Relaxed structures: TaSnSe4

Biaxial strain was applied to a sheet of TaSnSe4 in its plane. Positive strain is tensile. Only the atoms relaxed in the strained cells.

A sheet of TaSnSe4, -1% biaxial strain in its plane, relaxed in PBE (GPAW):
6
Lattice="6.7448 0 0 0 3.6484 0 0 0 16.1408" pbc="T T F"
Se 2.056 0 6.489
Se 5.696 1.824 6.508
Ta 0 0 8.07
Sn 3.372 1.824 8.07
Se 1.049 1.824 9.632
Se 4.689 0 9.652

A sheet of TaSnSe4, +1% biaxial strain in its plane, relaxed in PBE (GPAW):
6
Lattice="6.881 0 0 0 3.7222 0 0 0 16.1408" pbc="T T F"
Se 2.082 0 6.522
Se 5.823 1.861 6.539
Ta 0 0 8.07
Sn 3.441 1.861 8.07
Se 4.799 0 9.619
Se 1.058 1.861 9.602

A sheet of TaSnSe4, +2% biaxial strain in its plane, relaxed in PBE (GPAW):
6
Lattice="6.9491 0 0 0 3.759 0 0 0 16.1408" pbc="T T F"
Se 2.095 0 6.538
Se 5.887 1.88 6.553
Ta 0 0 8.07
Sn 3.475 1.88 8.07
Se 4.854 0 9.602
Se 1.062 1.88 9.587
